Crystal record: TaNb5C2N4 (Cm)

TaNb5C2N4 was built from Ta3CN2 (Amm2; itself made from TaN by substitution) by replacing 83.3% of the Ta by Nb in an ordered pattern.

We optimised the atoms and lattice with plane-wave PBE in VASP, keeping the symmetry. For comparison we relaxed it with the machine-learned potential PET-OMat-S.

Computing times, on virtual CPUs of a shared server
Method | k-points | One run
PBE (VASP) | 7×7×7 | 3.6 min on 6 CPUs
PET-OMat-S | n/a | under 1 s on 1 CPU
One run is the wall time to compute the 12-atom cell from scratch, at fixed geometry with those k-points, plus any analysis of its bands, orbitals and charges, which differs between methods.

The density of states is a broadened average over interpolated bands, and can be 20% or more from the value at the Fermi level itself. The formation energy's elemental references include diamond-cubic C.

data_TaNb5C2N4
_symmetry_space_group_name_H-M 'Cm'
_symmetry_Int_Tables_number 8
_cell_length_a 10.603
_cell_length_b 5.859
_cell_length_c 5.228
_cell_angle_alpha 90
_cell_angle_beta 119.51
_cell_angle_gamma 90
loop_
_atom_site_label
_atom_site_fract_x
_atom_site_fract_y
_atom_site_fract_z
C1 0.2502 0.2497 0.3917
N1 0.4452 0.249 0.0013
N2 0.0545 0.2515 0.6125
Nb1 0.25 0.2497 0.9929
Nb2 0.9163 0 0.667
Ta1 0.4162 0 0.6669
Nb3 0.5844 0 0.3348
Nb4 0.0834 0 0.3346

Method | Formation energy (eV/atom) | Volume per atom (Å³) | Bulk modulus (GPa) | Density of states within 0.4 eV of E_F (states/eV per atom)
PBE | −0.890 | 11.78 | n/a | 0.26
PET-OMat-S | −0.809 | 11.89 | 279 | n/a

It has no band gap in PBE, and the states at the Fermi level are mainly Nb d.

At 0 K, PET-OMat-S finds no imaginary vibration in a supercell of 24 atoms. Its PBE energy of mixing from Ta3CN2 and Nb3CN2 in the Amm2 structure is −4 meV/atom.